Relaxed structures: TiRh2Al8

One point defect at a time was put into TiRh2Al8: Al vacancy (next to 8 Al, 2 Rh and 2 Ti); Al vacancy (next to 7 Al, 3 Rh and 1 Ti); Rh vacancy. The perfect cell has 33 atoms. Its lattice was held, and the atoms relaxed.

TiRh2Al8 (Immm), relaxed in r2SCAN:
{"group": "Immm", "cell": {"a": 3.911, "b": 7.531, "c": 11.432}, "sites": [["Al", "4h", 0, 0.1932, 0.5], ["Al", "4j", 0, 0.5, 0.3429], ["Al", "8l", 0, 0.2748, 0.1597], ["Rh", "4i", 0, 0, 0.3], ["Ti", "2a", 0, 0, 0]]}

TiRh2Al8 (Immm), relaxed in PBEsol:
{"group": "Immm", "cell": {"a": 3.922, "b": 7.484, "c": 11.403}, "sites": [["Al", "4h", 0, 0.1921, 0.5], ["Al", "4j", 0, 0.5, 0.3443], ["Al", "8l", 0, 0.2766, 0.1589], ["Rh", "4i", 0, 0, 0.2991], ["Ti", "2a", 0, 0, 0]]}

A neutral Al vacancy (next to 8 Al, 2 Rh and 2 Ti) in TiRh2Al8 (Immm), 33-atom cell, relaxed in r2SCAN:
{"group": "Imm2", "cell": {"a": 7.531, "b": 11.732, "c": 11.432}, "sites": [["Al", "2b", 0, 0.5, 0.8487], ["Al", "4c", 0.1911, 0, 0.5022], ["Al", "4c", 0.2012, 0.5, 0.3234], ["Al", "4c", 0.2233, 0.5, 0.6616], ["Al", "4d", 0, 0.1651, 0.8414], ["Al", "4d", 0, 0.1655, 0.1577], ["Al", "8e", 0.1921, 0.3378, 0.4986], ["Al", "8e", 0.2262, 0.1662, 0.3432], ["Al", "8e", 0.2274, 0.1705, 0.6595], ["Rh", "2a", 0, 0, 0.3006], ["Rh", "2a", 0, 0, 0.6987], ["Rh", "4d", 0, 0.3262, 0.3044], ["Rh", "4d", 0, 0.3352, 0.7029], ["Ti", "2a", 0, 0, 0.9983], ["Ti", "4d", 0, 0.3313, 0.0028]]}

A neutral Al vacancy (next to 8 Al, 2 Rh and 2 Ti) in TiRh2Al8 (Immm), 33-atom cell, relaxed in PBEsol:
{"group": "Imm2", "cell": {"a": 7.484, "b": 11.766, "c": 11.403}, "sites": [["Al", "2a", 0, 0, 0.8505], ["Al", "4c", 0.1919, 0.5, 0.5033], ["Al", "4c", 0.1992, 0, 0.3217], ["Al", "4c", 0.2219, 0, 0.6609], ["Al", "4d", 0, 0.3343, 0.8429], ["Al", "4d", 0, 0.3347, 0.1562], ["Al", "8e", 0.1911, 0.1616, 0.4983], ["Al", "8e", 0.2241, 0.3342, 0.3445], ["Al", "8e", 0.2254, 0.3292, 0.6586], ["Rh", "2b", 0, 0.5, 0.2996], ["Rh", "2b", 0, 0.5, 0.7001], ["Rh", "4d", 0, 0.1644, 0.704], ["Rh", "4d", 0, 0.1742, 0.3034], ["Ti", "2b", 0, 0.5, 0.9979], ["Ti", "4d", 0, 0.1684, 0.0031]]}

A neutral Al vacancy (next to 7 Al, 3 Rh and 1 Ti) in TiRh2Al8 (Immm), 33-atom cell, relaxed in r2SCAN:
32
Lattice="0 -7.5313 0 5.8662 -3.7657 5.7162 -5.8662 -3.7657 5.7162" pbc="T T T"
Al -0.011 -5.442 1.794
Al 0.013 -2.064 1.826
Rh 1.955 -3.752 2.306
Rh -1.887 -3.721 2.289
Rh 0.016 -7.526 3.404
Al -1.923 -9.206 3.931
Al 1.955 -9.207 3.899
Al -1.942 -5.856 3.864
Al 1.955 -5.847 3.889
Al 0.013 -3.773 3.941
Al 3.898 -3.774 3.941
Ti 1.955 -11.279 5.725
Al -3.911 -8.998 5.699
Al -3.911 -6.108 5.7
Al 0.002 -6.08 5.717
Al 3.909 -6.08 5.717
Ti -1.97 -3.786 5.694
Al 0.121 -8.946 5.787
Al 3.79 -8.946 5.787
Al -3.911 -11.281 7.489
Al 0.025 -11.286 7.527
Al 3.885 -11.286 7.527
Al -1.944 -9.208 7.511
Al -1.968 -5.83 7.542
Al 1.955 -5.856 7.575
Rh -0.068 -7.486 8.005
Rh -1.971 -11.292 9.12
Rh 1.955 -11.315 9.196
Al 1.955 -7.711 9.493
Al -0.033 -12.972 9.647
Al -0.014 -9.622 9.581
Ti 0.015 -7.552 11.41

A neutral Al vacancy (next to 7 Al, 3 Rh and 1 Ti) in TiRh2Al8 (Immm), 33-atom cell, relaxed in PBEsol:
32
Lattice="0 -7.4836 0 5.8828 -3.7418 5.7016 -5.8828 -3.7418 5.7016" pbc="T T T"
Al -0.012 -5.388 1.767
Al 0.013 -2.061 1.807
Rh -1.889 -3.692 2.297
Rh 1.961 -3.73 2.304
Rh 0.02 -7.476 3.379
Al -1.911 -9.125 3.944
Al 1.961 -9.142 3.881
Al -1.939 -5.836 3.867
Al 1.961 -5.819 3.887
Al 0.015 -3.747 3.945
Al 3.907 -3.747 3.945
Ti 1.961 -11.216 5.708
Al -3.922 -8.944 5.673
Al -3.922 -6.083 5.687
Al 0.008 -6.046 5.705
Al 3.914 -6.046 5.705
Ti -1.977 -3.765 5.674
Al 0.173 -8.877 5.802
Al 3.749 -8.877 5.802
Al -3.922 -11.204 7.448
Al 0.029 -11.208 7.492
Al 3.893 -11.208 7.492
Al -1.949 -9.13 7.469
Al -1.974 -5.803 7.509
Al 1.961 -5.829 7.56
Rh -0.072 -7.434 7.999
Rh -1.981 -11.218 9.08
Rh 1.961 -11.239 9.165
Al 1.961 -7.703 9.461
Al -0.05 -12.866 9.645
Al -0.022 -9.578 9.569
Ti 0.016 -7.506 11.376

A neutral Rh vacancy in TiRh2Al8 (Immm), 33-atom cell, relaxed in r2SCAN:
{"group": "Imm2", "cell": {"a": 7.531, "b": 11.732, "c": 11.432}, "sites": [["Al", "2b", 0, 0.5, 0.161], ["Al", "2b", 0, 0.5, 0.8396], ["Al", "4c", 0.205, 0, 0.507], ["Al", "4c", 0.2202, 0.5, 0.3417], ["Al", "4c", 0.2278, 0.5, 0.656], ["Al", "4d", 0, 0.1615, 0.1546], ["Al", "4d", 0, 0.1672, 0.8433], ["Al", "8e", 0.1939, 0.331, 0.4982], ["Al", "8e", 0.2252, 0.1634, 0.3395], ["Al", "8e", 0.2267, 0.1681, 0.662], ["Rh", "2a", 0, 0, 0.7007], ["Rh", "4d", 0, 0.3249, 0.3], ["Rh", "4d", 0, 0.3331, 0.6994], ["Ti", "2a", 0, 0, 0.9971], ["Ti", "4d", 0, 0.3349, 0.9999]]}

A neutral Rh vacancy in TiRh2Al8 (Immm), 33-atom cell, relaxed in PBEsol:
{"group": "Imm2", "cell": {"a": 7.484, "b": 11.766, "c": 11.403}, "sites": [["Al", "2b", 0, 0.5, 0.1594], ["Al", "2b", 0, 0.5, 0.8409], ["Al", "4c", 0.2009, 0, 0.5066], ["Al", "4c", 0.2181, 0.5, 0.3425], ["Al", "4c", 0.2264, 0.5, 0.655], ["Al", "4d", 0, 0.1614, 0.1533], ["Al", "4d", 0, 0.1678, 0.8448], ["Al", "8e", 0.1924, 0.3309, 0.4982], ["Al", "8e", 0.2228, 0.163, 0.3403], ["Al", "8e", 0.2246, 0.168, 0.6612], ["Rh", "2a", 0, 0, 0.7026], ["Rh", "4d", 0, 0.3253, 0.299], ["Rh", "4d", 0, 0.3339, 0.7003], ["Ti", "2a", 0, 0, 0.9967], ["Ti", "4d", 0, 0.3351, 0.9999]]}
